Crystal record: Tm5DyMn6Si6 (Imm2)

The starting structure is that of TmPdGe (Imm2), with the Tm on one of its sites replaced by Dy, Pd replaced by Mn, and Ge replaced by Si.

VASP relaxed the atoms and the lattice in PBE, with PBE PAW potentials (Si, Mn_pv, Dy_3, Tm_3), a 520 eV cutoff, Gaussian smearing of 0.1 eV and 6×6×6 k-points along the computed cell's own vectors. The spins are collinear and spin–orbit coupling is left out, so no moment has an orbital part. An atom's moment is the part within a sphere round it, so the atoms' moments needn't add up to the cell's. In a test, such moments on V to Ni lay typically 0.2 to 0.4 μB from measured ordered moments. In a test, a search of spin orders like the one below ended with antiparallel spins for three in four known antiferromagnets, and with parallel ones for seven in eight ferromagnets.

Computing times, on virtual CPUs of a shared server
Method | k-points | Work | Runs | Total CPU time
PBE (VASP) | 6×6×6 | 1 cell of 18 atoms, relaxed | 18 | 28 h
A total includes any relaxation, mostly from another method's geometry, and further runs for band edges, spin states, other properties or references, whose cells and meshes can differ.

The 4f electrons of Dy are frozen in the core, as in Dy³⁺, so no computed moment includes theirs. By Hund's rules the free ion has 10 μB, from spin and orbit together, and a crystal's field can lower that. The 4f electrons of Tm are frozen in the core, as in Tm³⁺, so no computed moment includes theirs. By Hund's rules the free ion has 7 μB, from spin and orbit together, and a crystal's field can lower that. The PBE formation energy is against the pure elements, each relaxed by the same method, and has no fitted corrections. In a test on known compounds, such values lay typically 0.05 eV per atom from measured enthalpies, and over 0.18 in one case of ten. It doesn't show whether the crystal is stable against other compounds.

The crystal is orthorhombic (Imm2). Its 18-atom cell in JSON:
{"lattice_angstrom": [[-4.1182, 0.0, 0.0], [0.0, 0.0, -7.5182], [2.0591, -10.3219, -3.7591]], "species": ["Si", "Si", "Si", "Si", "Si", "Si", "Mn", "Mn", "Mn", "Mn", "Mn", "Mn", "Dy", "Tm", "Tm", "Tm", "Tm", "Tm"], "fractional": [[0.0971, 0.761, 0.1942], [0.9029, 0.9552, 0.8058], [0.263, 0.8776, 0.526], [0.737, 0.4036, 0.474], [0.4314, 0.43, 0.8628], [0.5686, 0.2928, 0.1372], [0.056, 0.1275, 0.112], [0.944, 0.2395, 0.888], [0.2167, 0.5976, 0.4334], [0.7833, 0.0309, 0.5666], [0.3825, 0.8025, 0.7649], [0.6175, 0.5674, 0.2351], [0.0, 0.5689, 0.0], [0.5, 0.946, 0.0], [0.1691, 0.2698, 0.3382], [0.8309, 0.608, 0.6618], [0.3352, 0.2271, 0.6705], [0.6648, 0.8976, 0.3295]]}

Spin moments in μB, without the 4f electrons of Dy and Tm, in the same order of atoms:
PBE: −0.01 0.01 0.00 0.00 0.03 −0.03 2.58 −2.58 2.82 −2.82 2.70 −2.70 0.00 0.00 −0.02 0.02 0.05 −0.05

Net spin moment of the 18-atom cell, without the 4f electrons of Dy and Tm: PBE gives 0.01 μB
Formation energy: PBE gives −0.501 eV/atom
Volume: PBE gives 17.75 Å³ per atom

In PBE the state given has antiparallel spins that cancel, and no gap or one of under 0.1 eV. Its spins started with sizes of 4 μB on Mn. The crystal was first relaxed from a start with parallel spins, and two other patterns of signs were then tried at that geometry. The lower lay 39 meV per atom of Mn below the first state, so it was relaxed in its turn and is the one given. The first had parallel spins, with a net moment of 11.42 μB for this cell. An order that wasn't tried may lie lower. The relaxation kept the symmetry of the atoms and their starting spins. Any distortions of under 0.02 Å were then averaged out.